Relaxed structures: VOF3

Biaxial strain was applied to VOF3 in the (010) plane. Positive strain is tensile. The atoms and the rest of the lattice relaxed, so that the only stress is the imposed one.

VOF3 (P21/c), -1.5% biaxial strain in the (010) plane, relaxed in PBE+D3(BJ) (VASP):
{"group": "P2_1/c", "cell": {"a": 4.778, "b": 12.643, "c": 4.719, "beta": 106.71}, "sites": [["F", "4e", 0.2188, 0.6924, 0.4995], ["F", "4e", 0.2217, 0.2091, 0.522], ["F", "4e", 0.228, 0.5802, 0.9777], ["O", "4e", 0.2397, 0.0751, 0.9729], ["V", "4e", 0.0197, 0.1576, 0.7802]]}

VOF3 (P21/c), -0.75% biaxial strain in the (010) plane, relaxed in PBE+D3(BJ) (VASP):
{"group": "P2_1/c", "cell": {"a": 4.815, "b": 12.583, "c": 4.755, "beta": 106.71}, "sites": [["F", "4e", 0.2165, 0.692, 0.4997], ["F", "4e", 0.2209, 0.2092, 0.524], ["F", "4e", 0.2262, 0.5803, 0.9758], ["O", "4e", 0.2386, 0.0745, 0.9711], ["V", "4e", 0.0202, 0.1577, 0.781]]}

VOF3 (P21/c), +0.75% biaxial strain in the (010) plane, relaxed in PBE+D3(BJ) (VASP):
{"group": "P2_1/c", "cell": {"a": 4.887, "b": 12.455, "c": 4.827, "beta": 106.71}, "sites": [["F", "4e", 0.2116, 0.691, 0.5007], ["F", "4e", 0.2192, 0.2093, 0.5258], ["F", "4e", 0.2229, 0.5805, 0.9727], ["O", "4e", 0.2368, 0.0733, 0.9659], ["V", "4e", 0.0215, 0.1579, 0.7814]]}

VOF3 (P21/c), +1.5% biaxial strain in the (010) plane, relaxed in PBE+D3(BJ) (VASP):
{"group": "P2_1/c", "cell": {"a": 4.924, "b": 12.396, "c": 4.862, "beta": 106.71}, "sites": [["F", "4e", 0.2095, 0.6906, 0.5012], ["F", "4e", 0.2181, 0.2094, 0.5268], ["F", "4e", 0.2214, 0.5807, 0.9712], ["O", "4e", 0.2357, 0.0727, 0.9633], ["V", "4e", 0.0218, 0.158, 0.7815]]}

VOF3 (P21/c), +1.5% biaxial strain in the (010) plane, other dimensions held, relaxed in PBE+D3(BJ) (VASP):
{"group": "P2_1/c", "cell": {"a": 4.924, "b": 12.514, "c": 4.862, "beta": 106.71}, "sites": [["F", "4e", 0.2094, 0.6907, 0.5017], ["F", "4e", 0.2183, 0.21, 0.5274], ["F", "4e", 0.2204, 0.582, 0.9718], ["O", "4e", 0.2358, 0.0739, 0.9632], ["V", "4e", 0.0223, 0.1585, 0.7818]]}
